Relaxed structures: Fe4PtNi5

In Fe4PtNi5, every Fe atom was replaced by Mn, Co or Pd. Each began in the structure of Fe4PtNi5, and the atoms and the lattice relaxed within its symmetry.

Pd4PtNi5 (C2/m), held on the lattice of Fe4PtNi5, spin-polarized, relaxed in PBEsol (VASP):
{"group": "C2/m", "cell": {"a": 12.865, "b": 3.532, "c": 5.05, "beta": 100.97}, "sites": [["Ni", "2a", 0, 0, 0], ["Ni", "4i", 0.099, 0.5, 0.304], ["Ni", "4i", 0.1962, 0, 0.1082], ["Pd", "4i", 0.1015, 0.5, 0.826], ["Pd", "4i", 0.204, 0, 0.6132], ["Pt", "2c", 0, 0, 0.5]]}
